Relaxed structures: AuCu2GeTe4

The Cu and Au atoms of AuCu2GeTe4 were arranged in different patterns on the sites that they share. All patterns used one cell of 16 atoms with 6 of these sites, and the atoms and the lattice relaxed.

AuCu2GeTe4 (Fmm2), relaxed in r2SCAN (VASP):
{"group": "Fmm2", "cell": {"a": 8.582, "b": 8.584, "c": 11.903}, "sites": [["Au", "4a", 0, 0, 0.0002], ["Cu", "8b", 0.25, 0.25, 0.2498], ["Ge", "4a", 0, 0, 0.4998], ["Te", "8c", 0, 0.2456, 0.6341], ["Te", "8d", 0.2458, 0, 0.3661]]}

AuCu2GeTe4 (Fmm2), relaxed in PBEsol (Quantum ESPRESSO):
{"group": "Fmm2", "cell": {"a": 8.536, "b": 8.536, "c": 11.859}, "sites": [["Au", "4a", 0, 0, 0.9999], ["Cu", "8b", 0.25, 0.25, 0.2501], ["Ge", "4a", 0, 0, 0.5001], ["Te", "8c", 0, 0.2468, 0.6349], ["Te", "8d", 0.2467, 0, 0.365]]}

AuCu2GeTe4 (P1), relaxed in PBEsol (Quantum ESPRESSO):
16
Lattice="-3.0029 -3.0026 5.9767 3.0115 3.0131 5.9863 -6.008 6.0093 0.0009" pbc="T T T"
Te -4.635 4.491 1.457
Te -1.46 1.466 1.567
Cu -2.958 -0.003 2.994
Cu -6.011 3.045 3.02
Au -3.054 6.014 2.984
Te -4.526 1.471 4.339
Te -1.532 -1.523 4.443
Te -1.428 4.442 4.417
Te 1.488 1.644 4.512
Cu -3.01 -2.943 5.974
Ge -0.011 0.022 5.98
Au -3 2.936 5.987
Ge 0.024 6 5.985
Te -4.438 4.594 7.53
Te -1.455 1.485 7.637
Cu -2.992 -0.029 8.934

AuCu2GeTe4 (Ama2), relaxed in PBEsol (Quantum ESPRESSO):
{"group": "Ama2", "cell": {"a": 8.452, "b": 8.448, "c": 12.132}, "sites": [["Au", "4a", 0, 0, 0.9962], ["Cu", "4a", 0, 0, 0.5034], ["Cu", "4b", 0.25, 0.241, 0.7505], ["Ge", "4b", 0.25, 0.2498, 0.25], ["Te", "4b", 0.25, 0.0041, 0.6197], ["Te", "4b", 0.25, 0.4871, 0.6306], ["Te", "8c", 0.0081, 0.263, 0.8748]]}

AuCu2GeTe4 (Aem2), relaxed in PBEsol (Quantum ESPRESSO):
{"group": "Aem2", "cell": {"a": 8.412, "b": 8.436, "c": 12.193}, "sites": [["Au", "4b", 0.5, 0, 0.0018], ["Cu", "4a", 0, 0, 0.4976], ["Cu", "4c", 0.2391, 0.25, 0.7502], ["Ge", "4c", 0.2433, 0.25, 0.2497], ["Te", "4c", 0.0055, 0.25, 0.8839], ["Te", "4c", 0.49, 0.25, 0.8659], ["Te", "8d", 0.2368, 0.0084, 0.6255]]}
